Relaxed structures: CsICl2

Shear strain was applied to CsICl2 between [0001] and [1-100]. The strain is the decrease of the right angle between them, in hundredths of a radian. Only the atoms relaxed in the strained cells.

CsICl2 (R-3m), relaxed in PBEsol (VASP):
{"group": "R-3m", "cell": {"a": 6.215, "c": 12.317}, "sites": [["Cl", "6c", 0, 0, 0.2938], ["Cs", "3a", 0, 0, 0], ["I", "3b", 0, 0, 0.5]]}

CsICl2 (R-3m), relaxed in PBE (GPAW):
{"group": "R-3m", "cell": {"a": 6.508, "c": 12.641}, "sites": [["Cl", "6c", 0, 0, 0.2961], ["Cs", "3a", 0, 0, 0], ["I", "3b", 0, 0, 0.5]]}

CsICl2 (R-3m), relaxed in PBE+D3 (CP2K):
{"group": "R-3m", "cell": {"a": 6.449, "c": 12.681}, "sites": [["Cl", "6c", 0, 0, 0.2952], ["Cs", "3a", 0, 0, 0], ["I", "3b", 0, 0, 0.5]]}

CsICl2 (R-3m), +1.5% shear strain between [0001] and [1-100], relaxed in PBEsol (VASP):
{"group": "C2/m", "cell": {"a": 9.008, "b": 6.213, "c": 5.411, "beta": 115.01}, "sites": [["Cl", "4i", 0.2061, 0.5, 0.2934], ["Cs", "2a", 0, 0, 0], ["I", "2d", 0, 0.5, 0.5]]}

CsICl2 (R-3m), +1.5% shear strain between [0001] and [1-100], relaxed in PBE+D3 (CP2K):
{"group": "C2/m", "cell": {"a": 9.287, "b": 6.45, "c": 5.59, "beta": 114.6}, "sites": [["Cl", "4i", 0.2047, 0.5, 0.295], ["Cs", "2a", 0, 0, 0], ["I", "2d", 0, 0.5, 0.5]]}

CsICl2 (R-3m), +3% shear strain between [0001] and [1-100], relaxed in PBEsol (VASP):
{"group": "C2/m", "cell": {"a": 9.058, "b": 6.213, "c": 5.37, "beta": 114.78}, "sites": [["Cl", "4i", 0.2059, 0.5, 0.2931], ["Cs", "2a", 0, 0, 0], ["I", "2d", 0, 0.5, 0.5]]}

CsICl2 (R-3m), +3% shear strain between [0001] and [1-100], relaxed in PBE+D3 (CP2K):
{"group": "C2/m", "cell": {"a": 9.338, "b": 6.45, "c": 5.549, "beta": 114.37}, "sites": [["Cl", "4i", 0.2047, 0.5, 0.295], ["Cs", "2a", 0, 0, 0], ["I", "2d", 0, 0.5, 0.5]]}

CsICl2 (R-3m), +4.5% shear strain between [0001] and [1-100], relaxed in PBEsol (VASP):
{"group": "C2/m", "cell": {"a": 9.107, "b": 6.213, "c": 5.33, "beta": 114.56}, "sites": [["Cl", "4i", 0.2059, 0.5, 0.2931], ["Cs", "2a", 0, 0, 0], ["I", "2d", 0, 0.5, 0.5]]}

CsICl2 (R-3m), +4.5% shear strain between [0001] and [1-100], relaxed in PBE (GPAW):
{"group": "C2/m", "cell": {"a": 9.391, "b": 6.502, "c": 5.521, "beta": 113.66}, "sites": [["Cl", "4i", 0.2035, 0.5, 0.2963], ["Cs", "2a", 0, 0, 0], ["I", "2d", 0, 0.5, 0.5]]}

CsICl2 (R-3m), +4.5% shear strain between [0001] and [1-100], relaxed in r2SCAN (VASP):
{"group": "C2/m", "cell": {"a": 9.22, "b": 6.341, "c": 5.409, "beta": 114.07}, "sites": [["Cl", "4i", 0.2051, 0.5, 0.2941], ["Cs", "2a", 0, 0, 0], ["I", "2d", 0, 0.5, 0.5]]}

CsICl2 (R-3m), +4.5% shear strain between [0001] and [1-100], relaxed in PBE+D3 (CP2K):
{"group": "C2/m", "cell": {"a": 9.39, "b": 6.45, "c": 5.507, "beta": 114.14}, "sites": [["Cl", "4i", 0.2047, 0.5, 0.2951], ["Cs", "2a", 0, 0, 0], ["I", "2d", 0, 0.5, 0.5]]}
